Computed properties of TiNb2C2 (P4/mbm)

This crystal was derived from TiNb2Si2 (P4/mbm) by replacing Si by C.

Structure relaxed by r2SCAN in the program VASP. Also run on that structure: RPA@r2SCAN (VASP). Relaxed separately: PBEsol (VASP) and the machine-learned potential PET-OMat-S.

Computing times, on virtual CPUs of a shared AMD EPYC server
Method | k-points | One run
r2SCAN (VASP) | 5×5×10 | not given
r2SCAN (GPAW) | 5×5×10 | 3.3 min on 6 CPUs
PBEsol (VASP) | 5×5×10 | not given
MS-B86bl (VASP) | 5×5×10 | not given
RPA@r2SCAN (VASP) | n/a | not given
PET-OMat-S | n/a | under 1 s on 1 CPU
One run is the wall time to compute the 10-atom cell from scratch, at fixed geometry with those k-points, plus any analysis of its bands, orbitals and charges, which differs between methods. The RPA's time for a cell covers about twenty starts of its program, on the primitive cell and several k-meshes, which count as one run.

The formation energy's elemental references include diamond-cubic C. The RPA's numerical error is about 5 meV per atom in a crystal with a clear gap and 15 in one without, or at times three times that, so it doesn't resolve smaller differences. The density of states is a broadened average over interpolated bands, and can be 20% or more from the value at the Fermi level itself.

data_TiNb2C2
_symmetry_space_group_name_H-M 'P4/mbm'
_symmetry_Int_Tables_number 127
_cell_length_a 6.052
_cell_length_b 6.052
_cell_length_c 3.168
_cell_angle_alpha 90
_cell_angle_beta 90
_cell_angle_gamma 90
loop_
_atom_site_label
_atom_site_fract_x
_atom_site_fract_y
_atom_site_fract_z
C1 0.1506 0.3494 0
Ti1 0 0 0
Nb1 0.3395 0.1605 0.5

Property | r2SCAN | PBEsol | RPA@r2SCAN | PET-OMat-S
Formation energy (eV/atom) | −0.472 | −0.454 | −0.435 | −0.316
Volume per atom (Å³) | 11.60 | 11.30 | n/a | 11.77
Bulk modulus (GPa) | n/a | n/a | n/a | 236
Density of states at E_F (states/eV per atom) | 0.26 | 0.30 | n/a | n/a

It has no band gap in r2SCAN, and the states at the Fermi level are mainly Nb d and Ti d.

At 0 K, PET-OMat-S finds no imaginary vibration in a supercell of 20 atoms.